Relaxed structures: CdS

Films of CdS with (110) faces were cut to different thicknesses. Each has the bulk's composition, and bare surfaces. The in-plane lattice was held at the bulk's, and all atoms relaxed.

The (110) surface of CdS (F-43m), 4.2 Å film, relaxed in PBEsol (VASP):
4
Lattice="5.8328 0 0 0 4.1244 0 0 0 15.076" pbc="T T F"
S 4.161 0 6.32
Cd 3.13 2.062 7.195
Cd 0.213 0 7.881
S 1.245 2.062 8.756
